Relaxed structures: Ni2SiGe

Hydrostatic pressure was applied to Ni2SiGe. The atoms and the lattice relaxed at each pressure.

Ni2SiGe (Fm-3m), unstable to distortion according to a learned potential, relaxed in r2SCAN (VASP):
{"group": "Fm-3m", "cell": {"a": 5.737}, "sites": [["Ge", "4a", 0, 0, 0], ["Ni", "8c", 0.25, 0.25, 0.25], ["Si", "4b", 0, 0, 0.5]]}

Ni2SiGe (Fm-3m), unstable to distortion according to a learned potential, relaxed in PBEsol (VASP):
{"group": "Fm-3m", "cell": {"a": 5.739}, "sites": [["Ge", "4a", 0, 0, 0], ["Ni", "8c", 0.25, 0.25, 0.25], ["Si", "4b", 0, 0, 0.5]]}

Ni2SiGe (Fm-3m), unstable to distortion according to a learned potential, relaxed in LDA (GPAW):
{"group": "Fm-3m", "cell": {"a": 5.687}, "sites": [["Ge", "4a", 0, 0, 0], ["Ni", "8c", 0.25, 0.25, 0.25], ["Si", "4b", 0, 0, 0.5]]}

Ni2SiGe (Fm-3m), unstable to distortion according to a learned potential, relaxed in SCAN (VASP):
{"group": "Fm-3m", "cell": {"a": 5.704}, "sites": [["Ge", "4a", 0, 0, 0], ["Ni", "8c", 0.25, 0.25, 0.25], ["Si", "4b", 0, 0, 0.5]]}

Ni2SiGe (Fm-3m), unstable to distortion according to a learned potential, relaxed in rev-vdW-DF2 (CP2K):
{"group": "Fm-3m", "cell": {"a": 5.84}, "sites": [["Ge", "4a", 0, 0, 0], ["Ni", "8c", 0.25, 0.25, 0.25], ["Si", "4b", 0, 0, 0.5]]}

Ni2SiGe (Fm-3m), at 4 GPa, relaxed in r2SCAN (VASP):
{"group": "Fm-3m", "cell": {"a": 5.695}, "sites": [["Ge", "4a", 0, 0, 0], ["Ni", "8c", 0.25, 0.25, 0.25], ["Si", "4b", 0, 0, 0.5]]}

Ni2SiGe (Fm-3m), at 4 GPa, relaxed in PBEsol (VASP):
{"group": "Fm-3m", "cell": {"a": 5.696}, "sites": [["Ge", "4a", 0, 0, 0], ["Ni", "8c", 0.25, 0.25, 0.25], ["Si", "4b", 0, 0, 0.5]]}

Ni2SiGe (Fm-3m), at 4 GPa, relaxed in LDA (GPAW):
{"group": "Fm-3m", "cell": {"a": 5.648}, "sites": [["Ge", "4a", 0, 0, 0], ["Ni", "8c", 0.25, 0.25, 0.25], ["Si", "4b", 0, 0, 0.5]]}

Ni2SiGe (Fm-3m), at 4 GPa, relaxed in SCAN (VASP):
{"group": "Fm-3m", "cell": {"a": 5.663}, "sites": [["Ge", "4a", 0, 0, 0], ["Ni", "8c", 0.25, 0.25, 0.25], ["Si", "4b", 0, 0, 0.5]]}

Ni2SiGe (Fm-3m), at 4 GPa, relaxed in rev-vdW-DF2 (CP2K):
{"group": "Fm-3m", "cell": {"a": 5.789}, "sites": [["Ge", "4a", 0, 0, 0], ["Ni", "8c", 0.25, 0.25, 0.25], ["Si", "4b", 0, 0, 0.5]]}

Ni2SiGe (Fm-3m), at 8 GPa, relaxed in r2SCAN (VASP):
{"group": "Fm-3m", "cell": {"a": 5.657}, "sites": [["Ge", "4a", 0, 0, 0], ["Ni", "8c", 0.25, 0.25, 0.25], ["Si", "4b", 0, 0, 0.5]]}

Ni2SiGe (Fm-3m), at 8 GPa, relaxed in PBEsol (VASP):
{"group": "Fm-3m", "cell": {"a": 5.658}, "sites": [["Ge", "4a", 0, 0, 0], ["Ni", "8c", 0.25, 0.25, 0.25], ["Si", "4b", 0, 0, 0.5]]}

Ni2SiGe (Fm-3m), at 8 GPa, relaxed in LDA (GPAW):
{"group": "Fm-3m", "cell": {"a": 5.613}, "sites": [["Ge", "4a", 0, 0, 0], ["Ni", "8c", 0.25, 0.25, 0.25], ["Si", "4b", 0, 0, 0.5]]}

Ni2SiGe (Fm-3m), at 8 GPa, relaxed in SCAN (VASP):
{"group": "Fm-3m", "cell": {"a": 5.63}, "sites": [["Ge", "4a", 0, 0, 0], ["Ni", "8c", 0.25, 0.25, 0.25], ["Si", "4b", 0, 0, 0.5]]}

Ni2SiGe (Fm-3m), at 8 GPa, relaxed in rev-vdW-DF2 (CP2K):
{"group": "Fm-3m", "cell": {"a": 5.744}, "sites": [["Ge", "4a", 0, 0, 0], ["Ni", "8c", 0.25, 0.25, 0.25], ["Si", "4b", 0, 0, 0.5]]}

Ni2SiGe (Fm-3m), at 12 GPa, relaxed in r2SCAN (VASP):
{"group": "Fm-3m", "cell": {"a": 5.623}, "sites": [["Ge", "4a", 0, 0, 0], ["Ni", "8c", 0.25, 0.25, 0.25], ["Si", "4b", 0, 0, 0.5]]}

Ni2SiGe (Fm-3m), at 12 GPa, relaxed in PBEsol (VASP):
{"group": "Fm-3m", "cell": {"a": 5.624}, "sites": [["Ge", "4a", 0, 0, 0], ["Ni", "8c", 0.25, 0.25, 0.25], ["Si", "4b", 0, 0, 0.5]]}

Ni2SiGe (Fm-3m), at 12 GPa, relaxed in LDA (GPAW):
{"group": "Fm-3m", "cell": {"a": 5.581}, "sites": [["Ge", "4a", 0, 0, 0], ["Ni", "8c", 0.25, 0.25, 0.25], ["Si", "4b", 0, 0, 0.5]]}

Ni2SiGe (Fm-3m), at 12 GPa, relaxed in SCAN (VASP):
{"group": "Fm-3m", "cell": {"a": 5.599}, "sites": [["Ge", "4a", 0, 0, 0], ["Ni", "8c", 0.25, 0.25, 0.25], ["Si", "4b", 0, 0, 0.5]]}

Ni2SiGe (Fm-3m), at 12 GPa, relaxed in rev-vdW-DF2 (CP2K):
{"group": "Fm-3m", "cell": {"a": 5.703}, "sites": [["Ge", "4a", 0, 0, 0], ["Ni", "8c", 0.25, 0.25, 0.25], ["Si", "4b", 0, 0, 0.5]]}
